Relaxed structures: FeMoO4

One point defect at a time was put into FeMoO4: Fe vacancy; Mo-on-Fe antisite. The perfect cell has 24 atoms. Its lattice was held, and the atoms relaxed.

A neutral Fe vacancy in FeMoO4 (F-43m), 24-atom cell, spin-polarized, relaxed in r2SCAN:
{"group": "P-43m", "cell": {"a": 8.478}, "sites": [["Fe", "3c", 0, 0.5, 0.5], ["Mo", "4e", 0.2521, 0.2521, 0.2521], ["O", "4e", 0.1377, 0.1377, 0.1377], ["O", "12i", 0.1292, 0.3743, 0.3743]]}

A neutral Fe vacancy in FeMoO4 (F-43m), 24-atom cell, spin-polarized, relaxed in PBEsol:
{"group": "P-43m", "cell": {"a": 8.435}, "sites": [["Fe", "3c", 0, 0.5, 0.5], ["Mo", "4e", 0.2516, 0.2516, 0.2516], ["O", "4e", 0.1363, 0.1363, 0.1363], ["O", "12i", 0.128, 0.3744, 0.3744]]}

A neutral Mo-on-Fe antisite in FeMoO4 (F-43m), 24-atom cell, spin-polarized, relaxed in r2SCAN:
{"group": "P-43m", "cell": {"a": 8.478}, "sites": [["Fe", "3c", 0, 0.5, 0.5], ["Mo", "1a", 0, 0, 0], ["Mo", "4e", 0.2534, 0.2534, 0.2534], ["O", "4e", 0.1278, 0.1278, 0.1278], ["O", "12i", 0.1293, 0.3729, 0.3729]]}

A neutral Mo-on-Fe antisite in FeMoO4 (F-43m), 24-atom cell, spin-polarized, relaxed in PBEsol:
{"group": "P-43m", "cell": {"a": 8.435}, "sites": [["Fe", "3c", 0, 0.5, 0.5], ["Mo", "1a", 0, 0, 0], ["Mo", "4e", 0.2536, 0.2536, 0.2536], ["O", "4e", 0.1273, 0.1273, 0.1273], ["O", "12i", 0.1294, 0.3738, 0.3738]]}
